Relaxed structures: CuNi2GeO6

In CuNi2GeO6, a fraction x of the Ni atoms was replaced by Mn. Every composition used one cell of 10 atoms with 2 of these sites, and the atoms and the lattice relaxed.

CuNi2GeO6 (R3), spin-polarized, relaxed in PBEsol (Quantum ESPRESSO) (doubtful):
{"group": "R3", "cell": {"a": 4.9, "c": 13.353}, "sites": [["Cu", "3a", 0, 0, 0.985], ["Ge", "3a", 0, 0, 0.4947], ["Ni", "3a", 0, 0, 0.1906], ["Ni", "3a", 0, 0, 0.6946], ["O", "9b", 0.002, 0.3126, 0.1002], ["O", "9b", 0.0456, 0.687, 0.2599]]}

CuMnNiGeO6 (R3), spin-polarized, not the ground state, relaxed in PBEsol (Quantum ESPRESSO) (doubtful):
{"group": "R3", "cell": {"a": 4.919, "c": 13.567}, "sites": [["Cu", "3a", 0, 0, 0.9931], ["Ge", "3a", 0, 0, 0.5067], ["Mn", "3a", 0, 0, 0.1987], ["Ni", "3a", 0, 0, 0.7061], ["O", "9b", 0.0092, 0.3155, 0.1119], ["O", "9b", 0.0455, 0.695, 0.2683]]}

CuMn2GeO6 (R3), spin-polarized, relaxed in r2SCAN (VASP):
{"group": "R3", "cell": {"a": 4.983, "c": 13.881}, "sites": [["Cu", "3a", 0, 0, 0.0173], ["Ge", "3a", 0, 0, 0.4943], ["Mn", "3a", 0, 0, 0.2941], ["Mn", "3a", 0, 0, 0.8051], ["O", "9b", 0.0203, 0.6364, 0.0686], ["O", "9b", 0.027, 0.3436, 0.5561]]}

CuMn2GeO6 (R3), spin-polarized, relaxed in PBEsol (Quantum ESPRESSO):
{"group": "R3", "cell": {"a": 4.964, "c": 13.68}, "sites": [["Cu", "3a", 0, 0, 0.0267], ["Ge", "3a", 0, 0, 0.4929], ["Mn", "3a", 0, 0, 0.2926], ["Mn", "3a", 0, 0, 0.8005], ["O", "9b", 0.0152, 0.3447, 0.5519], ["O", "9b", 0.0209, 0.6309, 0.0621]]}
